Relaxed structures: Ba2InBi

Films of Ba2InBi with (110) faces were cut to different thicknesses. Each has the bulk's composition, and bare surfaces. Indices refer to the conventional cell of the ordered crystal (Amm2). The in-plane lattice was held at the bulk's, and all atoms relaxed.

The (110) surface of Ba2InBi (Amm2), 3.6 Å film, relaxed in PBE (Quantum ESPRESSO):
8
Lattice="12.9649 0 0 0 7.2215 0 0 0 14.8009" pbc="T T F"
Ba 8.402 1.978 6.278
Bi 7.628 5.566 6.607
Ba 4.534 0.076 7.11
In 5.365 3.713 7.233
In 11.848 2.157 7.568
Ba 11.017 5.794 7.691
Bi 1.146 0.305 8.193
Ba 1.92 3.893 8.522

The (110) surface of Ba2InBi (Amm2), 5.4 Å film, relaxed in PBE (Quantum ESPRESSO):
12
Lattice="12.9649 0 0 0 7.2215 0 0 0 16.6017" pbc="T T F"
Ba 11.144 6.045 6.394
Ba 8.274 2.163 6.545
Bi 7.466 5.755 6.615
In 11.917 2.528 6.867
Bi 0.918 0.303 8.301
Ba 4.808 0.303 8.301
Ba 1.882 3.914 8.301
In 5.546 3.914 8.301
In 11.917 5.299 9.735
Bi 7.466 2.072 9.987
Ba 8.274 5.664 10.057
Ba 11.144 1.782 10.208

The (110) surface of Ba2InBi (Amm2), 7.2 Å film, relaxed in PBE (Quantum ESPRESSO):
16
Lattice="12.9649 0 0 0 7.2215 0 0 0 18.4026" pbc="T T F"
Ba 11.094 6.009 6.501
Ba 8.235 2.248 6.793
In 11.893 2.581 6.822
Bi 7.54 5.855 6.797
Bi 0.91 0.428 8.09
Ba 4.714 0.53 8.123
Ba 1.908 4.039 8.104
In 5.565 4.218 8.524
In 12.047 5.566 9.879
Ba 11.196 2.033 10.279
Bi 7.393 2.134 10.313
Ba 8.391 5.744 10.299
Ba 1.753 0.314 11.61
Bi 1.057 3.929 11.606
In 5.411 7.202 11.58
Ba 4.611 3.775 11.902
